Relaxed structures: Si2GeSn

In Si2GeSn, one Ge atom in 8 was replaced by C or P. All runs used one cell of 32 atoms, in which the atoms and the lattice relaxed.

Si2GeSn (Ama2), relaxed in r2SCAN+D3(BJ) (our DFT code):
{"group": "Ama2", "cell": {"a": 4.045, "b": 11.544, "c": 8.208}, "sites": [["Ge", "4b", 0.25, 0.1932, 0.4491], ["Si", "4b", 0.25, 0.0621, 0.6905], ["Si", "4b", 0.25, 0.1902, 0.9254], ["Sn", "4b", 0.25, 0.0751, 0.185]]}

Si2GeSn (Ama2), relaxed in LDA (CP2K):
{"group": "Ama2", "cell": {"a": 3.999, "b": 11.412, "c": 8.114}, "sites": [["Ge", "4b", 0.25, 0.1927, 0.4486], ["Si", "4b", 0.25, 0.0618, 0.6906], ["Si", "4b", 0.25, 0.1899, 0.9257], ["Sn", "4b", 0.25, 0.0742, 0.1851]]}

C substituting for Ge in Si2GeSn (Ama2), 1 in 8, relaxed in r2SCAN (our DFT code):
32
Lattice="0 0.0179 -8.1967 -7.9179 5.7055 4.0854 7.9179 5.7055 4.0854" pbc="T T T"
Ge -0.952 2.211 -3.705
C 2.969 2.207 -3.728
Si 1.314 3.291 -3.526
Si -2.976 3.656 -3.463
Si 1.059 4.906 -1.647
Si 4.88 4.906 -1.647
Si -0.942 6.381 -1.596
Si 2.969 6.408 -1.591
Si 6.88 6.381 -1.596
Sn -1.078 0.854 -1.514
Si -6.89 5.102 -1.492
Si -3.008 5.102 -1.492
Si -4.949 6.673 -1.291
Ge -2.964 3.535 0.428
Ge 1.009 3.502 0.375
Ge -1.028 7.917 0.38
Ge 2.969 7.951 0.366
Si -0.992 2.161 0.621
Si -3.293 8.997 0.56
Si 0.997 9.361 0.622
Sn -4.949 6.829 2.346
Sn 2.969 6.606 2.536
Sn 1.054 4.718 2.617
Sn 4.885 4.718 2.617
Sn -3.035 4.932 2.566
Sn -0.901 6.56 2.571
Ge -2.988 9.208 4.461
Ge 0.984 9.24 4.513
Si -4.949 7.845 4.717
Si -0.987 7.866 4.707
Si 2.969 7.875 4.698
Sn 1.055 10.637 6.652

C substituting for Ge in Si2GeSn (Ama2), 1 in 8, relaxed in PBEsol (our DFT code):
32
Lattice="0 0.0228 -8.2576 -7.7742 5.6849 4.1123 7.7742 5.6849 4.1123" pbc="T T T"
Ge -0.941 2.204 -3.754
C 2.915 2.178 -3.755
Si 1.298 3.265 -3.535
Si -2.916 3.67 -3.472
Si 1.038 4.879 -1.684
Si 4.793 4.879 -1.684
Si -0.919 6.359 -1.62
Si 2.915 6.388 -1.615
Si 6.75 6.359 -1.62
Sn -1.121 0.887 -1.533
Si -6.751 5.097 -1.501
Si -2.967 5.097 -1.501
Si -4.859 6.674 -1.269
Ge 1.001 3.485 0.341
Ge 2.915 7.932 0.334
Ge -2.905 3.544 0.421
Ge -1.003 7.889 0.358
Si -0.975 2.143 0.638
Si -3.242 8.95 0.577
Si 0.973 9.355 0.64
Sn -4.859 6.855 2.374
Sn 1.077 4.632 2.624
Sn 4.753 4.632 2.624
Sn -2.973 4.904 2.592
Sn -0.823 6.571 2.579
Sn 2.915 6.653 2.555
Ge -2.944 9.17 4.453
Ge 0.961 9.229 4.534
Si -4.859 7.772 4.787
Si -0.969 7.828 4.751
Si 2.915 7.852 4.758
Sn 1.029 10.589 6.704

C substituting for Ge in Si2GeSn (Ama2), 1 in 8, relaxed in r2SCAN+D3(BJ) (our DFT code):
32
Lattice="0 0.0192 -8.1692 -7.8806 5.685 4.0708 7.8806 5.685 4.0708" pbc="T T T"
Ge -0.948 2.207 -3.693
C 2.955 2.199 -3.715
Si 1.306 3.278 -3.513
Si -2.963 3.645 -3.452
Si 1.054 4.888 -1.643
Si 4.857 4.888 -1.643
Si -0.937 6.361 -1.591
Si 2.955 6.388 -1.586
Si 6.848 6.361 -1.591
Sn -1.077 0.853 -1.511
Si -6.856 5.086 -1.486
Si -2.995 5.086 -1.486
Si -4.925 6.653 -1.285
Ge -2.95 3.522 0.425
Ge 1.005 3.488 0.37
Ge -1.022 7.892 0.378
Ge 2.955 7.924 0.363
Si -0.988 2.154 0.619
Si -3.276 8.963 0.558
Si 0.992 9.33 0.618
Sn -4.925 6.808 2.339
Sn 2.955 6.584 2.526
Sn 1.05 4.694 2.607
Sn 4.86 4.694 2.607
Sn -3.02 4.913 2.556
Sn -0.893 6.538 2.56
Ge -2.976 9.173 4.441
Ge 0.98 9.207 4.495
Si -4.925 7.811 4.703
Si -0.983 7.839 4.69
Si 2.955 7.847 4.682
Sn 1.05 10.598 6.627

C substituting for Ge in Si2GeSn (Ama2), 1 in 8, relaxed in LDA (CP2K):
32
Lattice="0 0.0241 -8.0809 -7.8199 5.5994 4.0232 7.8199 5.5994 4.0232" pbc="T T T"
C 2.932 2.169 -3.676
Ge -0.945 2.169 -3.641
Si 1.297 3.238 -3.491
Si -2.943 3.605 -3.426
Si 1.048 4.811 -1.63
Si 4.817 4.811 -1.63
Si -0.926 6.265 -1.577
Si 2.932 6.296 -1.571
Si 6.79 6.265 -1.577
Sn -1.062 0.824 -1.489
Si -6.801 5.018 -1.469
Si -2.974 5.018 -1.469
Si -4.887 6.564 -1.267
Ge 1 3.439 0.371
Ge -2.926 3.472 0.422
Ge -1.01 7.768 0.382
Ge 2.932 7.802 0.366
Si -3.252 8.837 0.532
Si -0.978 2.119 0.61
Si 0.988 9.204 0.598
Sn -4.887 6.688 2.304
Sn -2.994 4.855 2.517
Sn -0.893 6.423 2.534
Sn 2.932 6.472 2.495
Sn 1.042 4.643 2.569
Sn 4.823 4.643 2.569
Ge -2.955 9.038 4.394
Ge 0.971 9.072 4.445
Si -4.887 7.689 4.641
Si -0.977 7.719 4.633
Si 2.932 7.728 4.622
Sn 1.039 10.455 6.54

P substituting for Ge in Si2GeSn (Ama2), 1 in 8, relaxed in r2SCAN (our DFT code):
32
Lattice="0 -0.0462 -8.2346 -8.0837 5.81 4.15 8.0837 5.81 4.15" pbc="T T T"
Ge -0.996 2.2 -3.691
P 3.031 2.227 -3.64
Si -3.027 3.592 -3.502
Si 1.066 3.537 -3.435
Si -7.072 5.063 -1.57
Si -3.032 5.063 -1.57
Si -5.052 6.484 -1.565
Sn -1.045 0.852 -1.496
Si 1.026 5.059 -1.532
Si 5.037 5.059 -1.532
Si -1.013 6.482 -1.535
Si 3.031 6.499 -1.525
Si 7.076 6.482 -1.535
Ge -3.036 3.559 0.416
Ge 1.004 3.56 0.448
Ge 3.031 8.04 0.445
Ge -1.025 8.01 0.459
Si -1.015 2.203 0.632
Si 3.031 2.229 0.638
Si 1.006 9.402 0.648
Si -3.087 9.347 0.715
Sn 1.042 4.898 2.645
Sn 5.021 4.898 2.645
Sn -3.025 4.953 2.576
Sn 3.031 6.686 2.626
Sn -5.052 6.703 2.652
Sn -0.976 6.662 2.654
Ge -3.025 9.37 4.598
Ge 1.015 9.369 4.566
Si -1.006 8.013 4.782
Si 3.031 8.011 4.773
Sn 1.004 10.763 6.726

P substituting for Ge in Si2GeSn (Ama2), 1 in 8, relaxed in PBEsol (our DFT code):
32
Lattice="0 -0.0387 -8.2617 -7.9791 5.7961 4.1585 7.9791 5.7961 4.1585" pbc="T T T"
Ge -0.991 2.189 -3.719
P 2.992 2.189 -3.676
Si -2.987 3.599 -3.506
Si 1.06 3.515 -3.447
Si 1.015 5.046 -1.558
Si 4.969 5.046 -1.558
Si -6.98 5.064 -1.577
Si -2.994 5.064 -1.577
Si -4.987 6.499 -1.556
Si -0.994 6.47 -1.553
Si 6.978 6.47 -1.553
Sn -1.052 0.879 -1.496
Si 2.992 6.487 -1.547
Ge -2.996 3.562 0.407
Ge 0.989 3.562 0.429
Ge -1.004 7.985 0.439
Ge 2.992 8.022 0.418
Si -1.003 2.195 0.65
Si 2.992 2.228 0.666
Si -3.054 9.311 0.711
Si 0.992 9.395 0.653
Sn -2.98 4.926 2.586
Sn 2.992 6.712 2.629
Sn 1.043 4.851 2.653
Sn 4.941 4.851 2.653
Sn -4.987 6.719 2.669
Sn -0.943 6.675 2.662
Ge -2.984 9.358 4.588
Ge 1.001 9.358 4.565
Si -0.992 7.991 4.809
Si 2.992 7.993 4.798
Sn 0.985 10.723 6.745

P substituting for Ge in Si2GeSn (Ama2), 1 in 8, relaxed in r2SCAN+D3(BJ) (our DFT code):
32
Lattice="0 -0.0464 -8.206 -8.0482 5.7902 4.1358 8.0482 5.7902 4.1358" pbc="T T T"
Ge -0.991 2.193 -3.678
P 3.018 2.219 -3.626
Si -3.013 3.579 -3.49
Si 1.062 3.523 -3.421
Si -7.042 5.045 -1.565
Si -3.019 5.045 -1.565
Si -5.03 6.464 -1.559
Sn -1.042 0.85 -1.491
Si 1.022 5.04 -1.526
Si 5.014 5.04 -1.526
Si -1.009 6.463 -1.529
Si 3.018 6.479 -1.519
Si 7.045 6.463 -1.529
Ge -3.023 3.546 0.412
Ge 0.999 3.548 0.446
Ge 3.018 8.013 0.443
Ge -1.021 7.983 0.458
Si -1.01 2.196 0.63
Si 3.018 2.223 0.636
Si 1.001 9.369 0.646
Si -3.075 9.313 0.715
Sn -3.012 4.934 2.566
Sn 1.037 4.878 2.637
Sn 4.999 4.878 2.637
Sn -0.971 6.64 2.645
Sn -5.03 6.681 2.644
Sn 3.018 6.665 2.616
Ge 1.011 9.336 4.548
Ge -3.011 9.338 4.582
Si -1.002 7.986 4.766
Si 3.018 7.984 4.756
Sn 1 10.724 6.702

P substituting for Ge in Si2GeSn (Ama2), 1 in 8, relaxed in LDA (CP2K):
32
Lattice="0 -0.035 -8.1126 -7.9824 5.7037 4.0813 7.9824 5.7037 4.0813" pbc="T T T"
Ge -0.996 2.161 -3.632
P 2.993 2.168 -3.603
Si -2.996 3.541 -3.451
Si 1.044 3.471 -3.407
Sn -1.032 0.824 -1.477
Si -6.985 4.988 -1.538
Si -2.993 4.988 -1.538
Si 1.017 4.968 -1.524
Si 4.97 4.968 -1.524
Si -4.989 6.395 -1.533
Si -0.993 6.372 -1.522
Si 2.993 6.388 -1.514
Si 6.98 6.372 -1.522
Ge -2.997 3.502 0.416
Ge 0.99 3.503 0.436
Ge -0.999 7.864 0.45
Ge 2.993 7.893 0.437
Si -1.002 2.163 0.614
Si 2.993 2.195 0.62
Si 1.001 9.244 0.63
Si -3.04 9.175 0.674
Sn -2.986 4.876 2.539
Sn 1.028 4.821 2.594
Sn 4.958 4.821 2.594
Sn -0.964 6.528 2.604
Sn -4.989 6.564 2.606
Sn 2.993 6.551 2.578
Ge -2.986 9.207 4.517
Ge 1.001 9.206 4.497
Si -0.994 7.867 4.696
Si 2.993 7.867 4.688
Sn 0.99 10.579 6.621
